Relaxed structures: WO3

The amount of Nb in WO3 was varied, by putting it in place of one W atom in cells of 32 and 16 atoms. In each cell the atoms and the lattice relaxed.

Nb substituting for W in WO3 (P4/nmm), 12.5% Nb, relaxed in PBE (GPAW):
{"group": "I4mm", "cell": {"a": 10.737, "c": 8.03}, "sites": [["Nb", "2a", 0, 0, 0.7093], ["O", "2a", 0, 0, 0.4891], ["O", "2a", 0, 0, 0.9989], ["O", "4b", 0, 0.5, 0.4999], ["O", "8c", 0.1252, 0.1252, 0.2475], ["O", "8c", 0.1285, 0.1285, 0.7487], ["O", "8c", 0.2497, 0.2497, 0.5029], ["O", "16e", 0.1238, 0.3748, 0.2518], ["W", "2a", 0, 0, 0.2167], ["W", "4b", 0, 0.5, 0.2177], ["W", "8c", 0.2495, 0.2495, 0.785]]}

Nb substituting for W in WO3 (P4/nmm), 25% Nb, spin-polarized, relaxed in PBE (GPAW):
{"group": "I4mm", "cell": {"a": 7.662, "c": 7.932}, "sites": [["Nb", "2a", 0, 0, 0.2723], ["O", "2a", 0, 0, 0.4991], ["O", "2a", 0, 0, 0.9879], ["O", "4b", 0, 0.5, 0.4947], ["O", "8d", 0, 0.25, 0.7448], ["O", "8d", 0, 0.2557, 0.2404], ["W", "2a", 0, 0, 0.7657], ["W", "4b", 0, 0.5, 0.2724]]}
